Relaxed structures: PtCu2Al

One point defect at a time was put into PtCu2Al: Cu-on-Al antisite; Pt vacancy; Cu-on-Pt antisite. The perfect cell has 32 atoms. Its lattice was held, and the atoms relaxed.

PtCu2Al (I-4m2), relaxed in r2SCAN+SOC:
{"group": "I-4m2", "cell": {"a": 3.76, "c": 7.338}, "sites": [["Al", "2d", 0, 0.5, 0.75], ["Cu", "2a", 0, 0, 0], ["Cu", "2c", 0, 0.5, 0.25], ["Pt", "2b", 0, 0, 0.5]]}

A neutral Cu-on-Al antisite in PtCu2Al (I-4m2), 32-atom cell, relaxed in r2SCAN:
{"group": "I-4m2", "cell": {"a": 7.525, "c": 14.68}, "sites": [["Al", "2b", 0, 0, 0.5], ["Al", "4f", 0, 0.5, 0.0001], ["Al", "8h", 0.2495, 0.2505, 0.25], ["Cu", "2a", 0, 0, 0], ["Cu", "2c", 0, 0.5, 0.25], ["Cu", "2d", 0, 0.5, 0.75], ["Cu", "4e", 0, 0, 0.25], ["Cu", "8g", 0.247, 0.247, 0], ["Cu", "8i", 0, 0.2451, 0.1234], ["Cu", "8i", 0, 0.2489, 0.6244], ["Pt", "8i", 0, 0.2511, 0.3756], ["Pt", "8i", 0, 0.2527, 0.8729]]}

A neutral Cu-on-Al antisite in PtCu2Al (I-4m2), 32-atom cell, relaxed in PBEsol:
{"group": "I-4m2", "cell": {"a": 7.473, "c": 14.732}, "sites": [["Al", "2b", 0, 0, 0.5], ["Al", "4f", 0, 0.5, 0.5], ["Al", "8h", 0.2496, 0.2504, 0.25], ["Cu", "2a", 0, 0, 0], ["Cu", "2c", 0, 0.5, 0.25], ["Cu", "2d", 0, 0.5, 0.75], ["Cu", "4e", 0, 0, 0.25], ["Cu", "8g", 0.2471, 0.2471, 0], ["Cu", "8i", 0, 0.2452, 0.1232], ["Cu", "8i", 0, 0.249, 0.6244], ["Pt", "8i", 0, 0.2511, 0.3755], ["Pt", "8i", 0, 0.2523, 0.8732]]}

A neutral Cu-on-Al antisite in PtCu2Al (I-4m2), 32-atom cell, relaxed in r2SCAN+SOC:
{"group": "I-4m2", "cell": {"a": 7.52, "c": 14.675}, "sites": [["Al", "2b", 0, 0, 0.5], ["Al", "4f", 0, 0.5, 0.0001], ["Al", "8h", 0.2495, 0.2505, 0.25], ["Cu", "2a", 0, 0, 0], ["Cu", "2c", 0, 0.5, 0.25], ["Cu", "2d", 0, 0.5, 0.75], ["Cu", "4e", 0, 0, 0.2499], ["Cu", "8g", 0.2471, 0.2471, 0], ["Cu", "8i", 0, 0.2452, 0.1233], ["Cu", "8i", 0, 0.249, 0.6244], ["Pt", "8i", 0, 0.251, 0.3756], ["Pt", "8i", 0, 0.2527, 0.873]]}

A neutral Pt vacancy in PtCu2Al (I-4m2), 32-atom cell, relaxed in r2SCAN:
{"group": "I-4m2", "cell": {"a": 7.525, "c": 14.68}, "sites": [["Al", "8i", 0, 0.2518, 0.6235], ["Al", "8i", 0, 0.2537, 0.126], ["Cu", "2c", 0, 0.5, 0.25], ["Cu", "2d", 0, 0.5, 0.75], ["Cu", "4e", 0, 0, 0.2476], ["Cu", "8g", 0.2457, 0.2457, 0], ["Cu", "8i", 0, 0.2344, 0.8802], ["Cu", "8i", 0, 0.2476, 0.3748], ["Pt", "2b", 0, 0, 0.5], ["Pt", "4f", 0, 0.5, 0.5014], ["Pt", "8h", 0.2472, 0.2528, 0.75]]}

A neutral Pt vacancy in PtCu2Al (I-4m2), 32-atom cell, relaxed in PBEsol:
{"group": "I-4m2", "cell": {"a": 7.473, "c": 14.732}, "sites": [["Al", "8i", 0, 0.2517, 0.6236], ["Al", "8i", 0, 0.2528, 0.1254], ["Cu", "2c", 0, 0.5, 0.25], ["Cu", "2d", 0, 0.5, 0.75], ["Cu", "4e", 0, 0, 0.2476], ["Cu", "8g", 0.2454, 0.2454, 0], ["Cu", "8i", 0, 0.2366, 0.8795], ["Cu", "8i", 0, 0.2477, 0.3749], ["Pt", "2b", 0, 0, 0.5], ["Pt", "4f", 0, 0.5, 0.5012], ["Pt", "8h", 0.2476, 0.2524, 0.75]]}

A neutral Pt vacancy in PtCu2Al (I-4m2), 32-atom cell, relaxed in r2SCAN+SOC:
{"group": "I-4m2", "cell": {"a": 7.52, "c": 14.675}, "sites": [["Al", "8i", 0, 0.2517, 0.6234], ["Al", "8i", 0, 0.254, 0.126], ["Cu", "2c", 0, 0.5, 0.25], ["Cu", "2d", 0, 0.5, 0.75], ["Cu", "4e", 0, 0, 0.2474], ["Cu", "8g", 0.2458, 0.2458, 0], ["Cu", "8i", 0, 0.2353, 0.88], ["Cu", "8i", 0, 0.2474, 0.3748], ["Pt", "2b", 0, 0, 0.5], ["Pt", "4f", 0, 0.5, 0.5013], ["Pt", "8h", 0.2473, 0.2527, 0.75]]}

A neutral Cu-on-Pt antisite in PtCu2Al (I-4m2), 32-atom cell, relaxed in r2SCAN:
{"group": "I-4m2", "cell": {"a": 7.525, "c": 14.68}, "sites": [["Al", "8i", 0, 0.2519, 0.6239], ["Al", "8i", 0, 0.253, 0.1265], ["Cu", "2a", 0, 0, 0], ["Cu", "2c", 0, 0.5, 0.25], ["Cu", "2d", 0, 0.5, 0.75], ["Cu", "4e", 0, 0, 0.2505], ["Cu", "8g", 0.2455, 0.2455, 0], ["Cu", "8i", 0, 0.2381, 0.8779], ["Cu", "8i", 0, 0.2489, 0.3752], ["Pt", "2b", 0, 0, 0.5], ["Pt", "4f", 0, 0.5, 0.5011], ["Pt", "8h", 0.248, 0.252, 0.75]]}

A neutral Cu-on-Pt antisite in PtCu2Al (I-4m2), 32-atom cell, relaxed in PBEsol:
{"group": "I-4m2", "cell": {"a": 7.473, "c": 14.732}, "sites": [["Al", "8i", 0, 0.252, 0.624], ["Al", "8i", 0, 0.2528, 0.1264], ["Cu", "2a", 0, 0, 0], ["Cu", "2c", 0, 0.5, 0.25], ["Cu", "2d", 0, 0.5, 0.75], ["Cu", "4e", 0, 0, 0.2503], ["Cu", "8g", 0.2456, 0.2456, 0], ["Cu", "8i", 0, 0.239, 0.8777], ["Cu", "8i", 0, 0.2487, 0.3752], ["Pt", "2b", 0, 0, 0.5], ["Pt", "4f", 0, 0.5, 0.5008], ["Pt", "8h", 0.2482, 0.2518, 0.75]]}

A neutral Cu-on-Pt antisite in PtCu2Al (I-4m2), 32-atom cell, relaxed in r2SCAN+SOC:
{"group": "I-4m2", "cell": {"a": 7.52, "c": 14.675}, "sites": [["Al", "8i", 0, 0.2518, 0.6239], ["Al", "8i", 0, 0.253, 0.1265], ["Cu", "2a", 0, 0, 0], ["Cu", "2c", 0, 0.5, 0.25], ["Cu", "2d", 0, 0.5, 0.75], ["Cu", "4e", 0, 0, 0.2503], ["Cu", "8g", 0.2457, 0.2457, 0], ["Cu", "8i", 0, 0.2385, 0.8778], ["Cu", "8i", 0, 0.2488, 0.3751], ["Pt", "2b", 0, 0, 0.5], ["Pt", "4f", 0, 0.5, 0.501], ["Pt", "8h", 0.248, 0.252, 0.75]]}
